Relaxed structures: SnGe

In SnGe, one Sn atom in 14 was replaced by Mn or Sb. All runs used one cell of 28 atoms, in which the atoms and the lattice relaxed.

SnGe (R-3m), relaxed in PBEsol (GPAW):
{"group": "R-3m", "cell": {"a": 4.308, "c": 21.489}, "sites": [["Ge", "6c", 0, 0, 0.1831], ["Sn", "6c", 0, 0, 0.3062]]}

Mn substituting for Sn in SnGe (R-3m), 1 in 14, spin-polarized, relaxed in PBEsol (GPAW):
{"group": "R3", "cell": {"a": 11.099, "c": 21.784}, "sites": [["Ge", "3a", 0, 0, 0.0413], ["Ge", "3a", 0, 0, 0.6739], ["Ge", "9b", 0.0475, 0.2379, 0.344], ["Ge", "9b", 0.0533, 0.2422, 0.7069], ["Ge", "9b", 0.1405, 0.716, 0.0425], ["Ge", "9b", 0.1457, 0.7125, 0.6691], ["Mn", "3a", 0, 0, 0.1518], ["Sn", "3a", 0, 0, 0.5508], ["Sn", "9b", 0.0337, 0.1963, 0.2241], ["Sn", "9b", 0.0669, 0.254, 0.8289], ["Sn", "9b", 0.1487, 0.7329, 0.548], ["Sn", "9b", 0.1504, 0.7381, 0.1638]]}

Sb substituting for Sn in SnGe (R-3m), 1 in 14, relaxed in PBEsol (GPAW):
{"group": "R3", "cell": {"a": 11.438, "c": 21.429}, "sites": [["Ge", "3a", 0, 0, 0.0388], ["Ge", "3a", 0, 0, 0.6734], ["Ge", "9b", 0.0463, 0.237, 0.7061], ["Ge", "9b", 0.0469, 0.2364, 0.3414], ["Ge", "9b", 0.1418, 0.7153, 0.6747], ["Ge", "9b", 0.1423, 0.7138, 0.0403], ["Sb", "3a", 0, 0, 0.1646], ["Sn", "3a", 0, 0, 0.5503], ["Sn", "9b", 0.048, 0.2424, 0.2177], ["Sn", "9b", 0.0505, 0.2376, 0.8295], ["Sn", "9b", 0.1411, 0.7123, 0.1635], ["Sn", "9b", 0.1457, 0.7171, 0.5513]]}
